Relaxed structures: InS

Biaxial strain was applied to a sheet of InS in its plane. Positive strain is tensile. Only the atoms relaxed in the strained cells.

A sheet of InS, +3% biaxial strain in its plane, relaxed in PBEsol (VASP):
4
Lattice="3.9574 0 0 -1.9787 3.4272 0 0 0 18.1449" pbc="T T F"
S 0 2.285 6.558
In 1.979 1.142 7.681
In 1.979 1.142 10.464
S 0 2.285 11.587

A sheet of InS, +6% biaxial strain in its plane, relaxed in PBEsol (VASP):
4
Lattice="4.0727 0 0 -2.0363 3.5271 0 0 0 18.1449" pbc="T T F"
S 0 2.351 6.624
In 2.036 1.176 7.677
In 2.036 1.176 10.468
S 0 2.351 11.521
